Relaxed structures: In6AlSb7

One point defect at a time was put into In6AlSb7: Sb vacancy (site 3 of 3); Al-on-In antisite (site 2 of 2); Sb interstitial. The perfect cell has 42 atoms. Its lattice was held, and the atoms relaxed.

A neutral Sb vacancy (site 3 of 3) in In6AlSb7 (R3), 42-atom cell, relaxed in r2SCAN:
{"group": "P3", "cell": {"a": 12.152, "c": 11.249}, "sites": [["Al", "1a", 0, 0, 0.671], ["Al", "1b", "1/3", "2/3", 0.3829], ["Al", "1c", "2/3", "1/3", 0.0485], ["In", "3d", 0.0487, 0.811, 0.3842], ["In", "3d", 0.089, 0.6079, 0.0481], ["In", "3d", 0.1423, 0.4299, 0.7175], ["In", "3d", 0.1895, 0.0377, 0.0391], ["In", "3d", 0.4313, 0.283, 0.7236], ["In", "3d", 0.4762, 0.0935, 0.3758], ["Sb", "1b", "1/3", "2/3", 0.6228], ["Sb", "1c", "2/3", "1/3", 0.287], ["Sb", "3d", 0.0446, 0.8113, 0.6387], ["Sb", "3d", 0.1063, 0.623, 0.3019], ["Sb", "3d", 0.1435, 0.4161, 0.9682], ["Sb", "3d", 0.2357, 0.0484, 0.2931], ["Sb", "3d", 0.428, 0.2758, 0.9753], ["Sb", "3d", 0.4785, 0.095, 0.6291]]}

A neutral Sb vacancy (site 3 of 3) in In6AlSb7 (R3), 42-atom cell, relaxed in PBEsol:
{"group": "P3", "cell": {"a": 12.107, "c": 11.184}, "sites": [["Al", "1a", 0, 0, 0.6763], ["Al", "1b", "1/3", "2/3", 0.383], ["Al", "1c", "2/3", "1/3", 0.0479], ["In", "3d", 0.0484, 0.8119, 0.3845], ["In", "3d", 0.0882, 0.6074, 0.048], ["In", "3d", 0.1422, 0.4299, 0.718], ["In", "3d", 0.1859, 0.0365, 0.0371], ["In", "3d", 0.4318, 0.2838, 0.7236], ["In", "3d", 0.4762, 0.0932, 0.3751], ["Sb", "1b", "1/3", "2/3", 0.6235], ["Sb", "1c", "2/3", "1/3", 0.2869], ["Sb", "3d", 0.0447, 0.8107, 0.6393], ["Sb", "3d", 0.1062, 0.6238, 0.302], ["Sb", "3d", 0.1431, 0.4152, 0.9691], ["Sb", "3d", 0.2355, 0.0484, 0.2914], ["Sb", "3d", 0.4265, 0.274, 0.9757], ["Sb", "3d", 0.4779, 0.0951, 0.6288]]}

A neutral Al-on-In antisite (site 2 of 2) in In6AlSb7 (R3), 42-atom cell, relaxed in r2SCAN:
42
Lattice="0 0 -11.249 -6.076 -10.5239 0 -6.076 10.5239 0" pbc="T T T"
In -1.742 1.987 -10.764
In -4.326 -5.502 -10.67
In -5.233 -1.002 -10.687
In -9.556 0.495 -10.72
Al -6.078 3.513 -10.715
In -6.904 8.015 -10.72
In -8.695 -4.012 -10.646
Sb -6.101 3.5 -8.028
Sb -9.594 0.405 -7.876
Sb -1.742 2.013 -7.929
Sb -6.808 8.046 -7.877
Sb -4.431 -5.439 -7.833
Sb -8.654 -3.881 -7.795
Sb -5.204 -1.127 -7.847
Al -6.103 -3.506 -6.953
In -6.941 0.967 -7.008
In -3.494 4.053 -7.01
In -7.818 5.531 -6.996
In -5.208 -8.033 -6.924
Al -10.403 -1.991 -6.932
In -2.568 -0.513 -6.935
Sb -6.067 -3.505 -4.268
Sb -10.504 -1.932 -4.226
Sb -6.923 1.003 -4.176
Sb -3.482 4.025 -4.177
Sb -7.823 5.486 -4.163
Sb -5.231 -8.124 -4.084
Sb -2.496 -0.459 -4.096
In -7.847 -1.519 -3.283
In -6.933 -6.011 -3.238
In -3.462 -2.987 -3.237
Al -12.138 -0.014 -3.24
In -4.326 1.514 -3.176
In -8.681 2.978 -3.162
In -5.217 6.04 -3.208
Sb -12.141 -0.011 -0.547
Sb -6.934 -5.999 -0.403
Sb -3.464 -2.989 -0.402
Sb -7.832 -1.528 -0.444
Sb -5.226 5.908 -0.363
Sb -4.428 1.574 -0.34
Sb -8.582 3.029 -0.321

A neutral Al-on-In antisite (site 2 of 2) in In6AlSb7 (R3), 42-atom cell, relaxed in PBEsol:
42
Lattice="0 0 -11.1836 -6.0537 -10.4854 0 -6.0537 10.4854 0" pbc="T T T"
In -9.521 0.494 -10.659
In -1.734 1.979 -10.702
Al -6.055 3.501 -10.655
In -6.88 7.987 -10.658
In -4.31 -5.482 -10.61
In -8.663 -3.998 -10.586
In -5.214 -0.998 -10.627
Sb -6.079 3.487 -7.976
Sb -1.736 2.007 -7.88
Sb -4.41 -5.423 -7.788
Sb -8.624 -3.872 -7.751
Sb -5.184 -1.119 -7.8
Sb -9.557 0.407 -7.829
Sb -6.788 8.016 -7.829
In -6.915 0.964 -6.969
In -3.482 4.037 -6.971
In -7.789 5.511 -6.957
In -5.188 -8.003 -6.886
Al -6.081 -3.496 -6.916
Al -10.365 -1.985 -6.894
In -2.56 -0.51 -6.897
Sb -6.044 -3.492 -4.238
Sb -10.462 -1.928 -4.198
Sb -3.469 4.01 -4.15
Sb -5.212 -8.09 -4.06
Sb -2.491 -0.459 -4.071
Sb -6.899 0.999 -4.149
Sb -7.794 5.467 -4.137
In -7.817 -1.513 -3.264
In -6.908 -5.988 -3.22
In -3.45 -2.977 -3.22
Al -12.093 -0.015 -3.222
In -4.31 1.508 -3.16
In -5.197 6.018 -3.192
In -8.65 2.967 -3.146
Sb -12.097 -0.01 -0.538
Sb -6.909 -5.977 -0.398
Sb -3.451 -2.977 -0.397
Sb -7.804 -1.521 -0.439
Sb -5.205 5.892 -0.361
Sb -4.409 1.565 -0.338
Sb -8.554 3.017 -0.319

A neutral Sb interstitial in In6AlSb7 (R3), 42-atom cell, relaxed in r2SCAN:
43
Lattice="0 0 -11.249 -6.076 -10.5239 0 -6.076 10.5239 0" pbc="T T T"
In -8.65 -3.909 -10.701
In -5.06 -0.986 -10.69
Al -6.165 3.53 -10.665
In -6.908 7.818 -10.713
In -4.4 -5.491 -10.618
In -9.277 0.648 -10.576
In -1.888 2.29 -10.602
Sb -6.078 3.534 -7.992
Sb -8.539 -3.985 -7.88
Sb -5.266 -1.102 -7.877
Sb -6.907 8.048 -7.928
Sb -4.422 -5.427 -7.792
Sb -9.521 0.562 -7.805
Sb -1.737 2.034 -7.835
In -10.351 -2.018 -7.002
In -2.653 -0.515 -7.026
In -3.486 4.061 -6.962
In -7.813 5.535 -6.983
Al -6.073 -3.488 -6.949
In -6.886 1.031 -6.931
In -5.216 -7.984 -6.839
Sb -6.083 -3.489 -4.274
Sb -10.498 -1.947 -4.193
Sb -2.519 -0.449 -4.215
Sb -7.825 5.503 -4.162
Sb -6.89 1.003 -4.117
Sb -3.495 4.036 -4.146
Sb -5.228 -8.146 -4.011
In -6.931 -6.008 -3.277
In -3.474 -2.96 -3.284
In -7.846 -1.511 -3.236
In -8.662 2.989 -3.173
In -5.226 6.04 -3.18
Al -6.099 10.477 -3.246
In -4.296 1.52 -3.122
Sb -1.534 -0.002 -0.855
Sb -11.022 -0.924 -0.8
Sb -6.942 -5.897 -0.456
Sb -3.457 -3.065 -0.441
Sb -7.644 -1.455 -0.406
Sb -5.151 5.805 -0.352
Sb -4.529 1.662 -0.282
Sb -8.617 3.156 -0.342

A neutral Sb interstitial in In6AlSb7 (R3), 42-atom cell, relaxed in PBEsol:
43
Lattice="0 0 -11.1836 -6.0537 -10.4854 0 -6.0537 10.4854 0" pbc="T T T"
In -4.394 -5.47 -10.554
In -8.616 -3.898 -10.635
In -5.054 -0.969 -10.625
In -1.832 2.23 -10.566
Al -6.147 3.514 -10.603
In -6.901 7.766 -10.602
In -9.31 0.654 -10.534
Sb -6.053 3.523 -7.942
Sb -8.501 -3.974 -7.831
Sb -5.247 -1.092 -7.826
Sb -9.488 0.567 -7.767
Sb -1.724 2.031 -7.799
Sb -6.88 8.018 -7.838
Sb -4.402 -5.409 -7.743
In -10.296 -2.004 -6.969
In -2.644 -0.496 -6.983
Al -6.043 -3.473 -6.902
In -6.863 1.031 -6.897
In -3.471 4.046 -6.929
In -7.784 5.507 -6.936
In -5.195 -7.953 -6.802
Sb -6.052 -3.464 -4.236
Sb -10.44 -1.935 -4.167
Sb -2.512 -0.427 -4.174
Sb -6.862 1.002 -4.093
Sb -3.479 4.031 -4.123
Sb -7.792 5.491 -4.13
Sb -5.198 -8.095 -3.99
In -6.902 -5.974 -3.264
In -3.451 -2.94 -3.259
Al -6.058 10.453 -3.26
In -7.806 -1.499 -3.205
In -8.62 2.985 -3.157
In -5.205 6.03 -3.163
In -4.285 1.532 -3.099
Sb -1.582 -0.094 -0.883
Sb -10.983 -0.995 -0.84
Sb -6.925 -5.886 -0.458
Sb -3.454 -3.045 -0.431
Sb -7.643 -1.435 -0.39
Sb -4.488 1.659 -0.277
Sb -8.597 3.147 -0.345
Sb -5.129 5.793 -0.349
